Relaxed structures: Ru

The outermost plane of Ru on both faces of a (10-10) film of Ru was replaced by Fe, Ni or Cu. The film has 10 atoms in its cell. They relaxed, at the in-plane lattice that an earlier step gave it.

A (10-10) film of Ru, about 12 Å thick, relaxed in PBEsol:
10
Lattice="2.6882 0 0 0 4.2487 0 0 0 23.0946" pbc="T T F"
Ru 1.344 3.187 6.603
Ru 0 1.062 7.284
Ru 0 3.187 8.816
Ru 1.344 1.062 9.594
Ru 1.344 3.187 11.164
Ru 0 1.062 11.931
Ru 0 3.187 13.5
Ru 1.344 1.062 14.278
Ru 1.344 3.187 15.811
Ru 0 1.062 16.492

A (10-10) film of Ru, about 12 Å thick, with Fe for the outermost Ru, spin-polarized, relaxed in PBEsol:
10
Lattice="2.6882 0 0 0 4.2487 0 0 0 22.8886" pbc="T T F"
Fe 1.344 3.187 6.619
Ru 0 1.062 7.178
Ru 0 3.187 8.752
Ru 1.344 1.062 9.478
Ru 1.344 3.187 11.052
Ru 0 1.062 11.837
Ru 0 3.187 13.411
Ru 1.344 1.062 14.136
Ru 1.344 3.187 15.711
Fe 0 1.062 16.27

A (10-10) film of Ru, about 12 Å thick, with Ni for the outermost Ru, relaxed in PBEsol:
10
Lattice="2.6882 0 0 0 4.2487 0 0 0 22.8886" pbc="T T F"
Ni 1.344 3.187 6.657
Ru 0 1.062 7.201
Ru 0 3.187 8.757
Ru 1.344 1.062 9.479
Ru 1.344 3.187 11.045
Ru 0 1.062 11.844
Ru 0 3.187 13.409
Ru 1.344 1.062 14.131
Ru 1.344 3.187 15.688
Ni 0 1.062 16.232

A (10-10) film of Ru, about 12 Å thick, with Cu for the outermost Ru, relaxed in PBEsol:
10
Lattice="2.6882 0 0 0 4.2487 0 0 0 22.8886" pbc="T T F"
Cu 1.344 3.187 6.545
Ru 0 1.062 7.224
Ru 0 3.187 8.762
Ru 1.344 1.062 9.486
Ru 1.344 3.187 11.031
Ru 0 1.062 11.858
Ru 0 3.187 13.402
Ru 1.344 1.062 14.127
Ru 1.344 3.187 15.665
Cu 0 1.062 16.343
